Crystal record: Al2SnI2Br4 (P1)

Al2SnI2Br4 was built from Ga2SnI6 (R3) by replacing Ga by Al, then replacing 66.7% of the I by Br in an ordered pattern.

Structure relaxed by HSE06+D3 in the program VASP. Also run on that structure: G0W0@PBEsol (VASP).

Computing times, on virtual CPUs of a shared Intel Xeon server
Method | k-points | One run
HSE06+D3 (VASP) | 2×2×2 | 6.6 min on 4 CPUs
r2SCAN+D3(BJ) (VASP) | 4×4×4 | 3.7 min on 6 CPUs
r2SCAN (VASP) | 4×4×4 | 7 min on 4 CPUs
Hartree-Fock (VASP) | 2×2×2 | 3.8 min on 12 CPUs
G0W0@PBEsol (VASP) | 3×3×3 | 44 min on 16 CPUs
evGW0@r2SCAN (VASP) | 2×2×2 | 36 min on 16 CPUs
One run is the wall time to compute the 9-atom cell from scratch, at fixed geometry with those k-points, plus any analysis of its bands, orbitals and charges, which differs between methods. Semilocal runs correct the energies, forces and stresses of HSE06+D3 (VASP) for a coarse k-mesh, and a single run's time leaves them out.

The G0W0@PBEsol k-mesh misses a band edge, which was reached by a step of 0.14 eV along the r2SCAN+D3(BJ) bands. Spin-orbit coupling is left out of the properties listed below, though the crystal holds I. HSE06+D3 (VASP): In tests on layered crystals, this functional mostly had a layer's own lattice within 1%, but put the layers 2 to 3% too far apart. The HSE06+D3 k-mesh is coarse, which can put its gap about 0.1 eV off. A review of the runs doubts the band gap from evGW0@r2SCAN (VASP) and Hartree-Fock (VASP), as the step to a band edge, which was taken from another method's bands, may not hold here.

data_Al2SnI2Br4
_symmetry_space_group_name_H-M 'P1'
_symmetry_Int_Tables_number 1
_cell_length_a 6.981
_cell_length_b 7.096
_cell_length_c 8.752
_cell_angle_alpha 88.53
_cell_angle_beta 67.53
_cell_angle_gamma 60.97
loop_
_atom_site_label
_atom_site_fract_x
_atom_site_fract_y
_atom_site_fract_z
Al1 0.0137 0.9854 0.0122
Al2 0.2136 0.9096 0.698
Sn1 0.7517 0.6189 0.8553
I1 0.9031 0.3804 0.1252
Br1 0.2159 0.7504 0.1581
Br2 0.639 0.0021 0.0828
I2 0.242 0.5423 0.6047
Br3 0.9505 0.1956 0.6056
Br4 0.6027 0.8491 0.5599

Band gap (eV): HSE06+D3 gives 3.14, G0W0@PBEsol gives 3.72
Volume per atom (Å³): HSE06+D3 gives 38.16

In HSE06+D3 the gap is indirect; the valence edge is mainly Br p and I p. The self-consistent evGW0@r2SCAN in the program VASP gives a band gap of 4.10 eV. Hartree-Fock typically makes a semiconductor's gap 5.9 eV too wide. Hartree-Fock in the program VASP disagrees on the band gap, giving 8.56 eV. The machine-learned potential PET-OMAD-S+D3(BJ) disagrees on the volume per atom, giving 31.69 Å³.

At 0 K, the machine-learned potential PET-OMAD-S+D3(BJ) finds no imaginary vibration in a supercell of 36 atoms.